Orthorhombic Ti5Pt3 from first principles

Ti5Pt3 was modelled from Nb5Pt3 (Cmmm) by replacing Nb by Ti.

We optimised the atoms and lattice with plane-wave r2SCAN, keeping the symmetry. For comparison we relaxed it with the hybrid HSE06, PBEsol and the machine-learned potential PET-MAD-S 1.6.

Computing times, on virtual CPUs of a shared AMD EPYC server
Method | k-points | One run
r2SCAN | 7×7×8 | 72 s on 1 CPU
PBEsol | 7×7×8 | 45 s on 1 CPU
r2SCAN+SOC | 7×7×8 | 80 s on 4 CPUs
HSE03 | 6×6×7 | 61 s on 6 CPUs
HSE06 | 6×6×7 | 65 s on 6 CPUs
PET-MAD-S 1.6 | n/a | under 1 s on 1 CPU
One run is the wall time to compute the 8-atom cell from scratch, at fixed geometry with those k-points, plus any analysis of its bands, orbitals and charges, which differs between methods.

The cell's proportions changed by 28% as it relaxed. HSE06 tends to make a metal's bands too wide and its moments too large, so a GGA is often nearer to measurement. The density of states is a broadened average over interpolated bands, and can be 20% or more from the value at the Fermi level itself.

{"space_group": "Cmmm (No. 65)", "abc_angstrom": [7.839, 8.192, 3.929], "angles": [90, 90, 90], "sites": [["Ti", "2a", 0, 0, 0], ["Ti", "4e", 0.25, 0.25, 0], ["Ti", "4h", 0.2681, 0, 0.5], ["Pt", "2b", 0, 0.5, 0], ["Pt", "4j", 0, 0.242, 0.5]]}

Property | r2SCAN | HSE06 | PBEsol | PET-MAD-S 1.6
Formation energy (eV/atom) | −0.766 | −0.785 | −0.722 | −0.749
Volume per atom (Å³) | 15.77 | 15.67 | 15.41 | 15.81
Bulk modulus (GPa) | n/a | 188 | 185 | 160
Density of states at E_F (states/eV per atom) | 1.14 | 0.64 | 1.28 | n/a
Shear modulus (GPa) | n/a | 46 | n/a | 37
Debye temperature from elasticity (K) | n/a | 276 | n/a | 248
Highest phonon at Γ (cm⁻¹) | n/a | n/a | 294 | 293

It has no band gap in r2SCAN, and the states at the Fermi level are mainly Ti d. It has none in HSE03 or HSE06 either.

At 0 K, PBEsol finds an imaginary vibration in a supercell of 96 atoms, which may only come from too few k-points.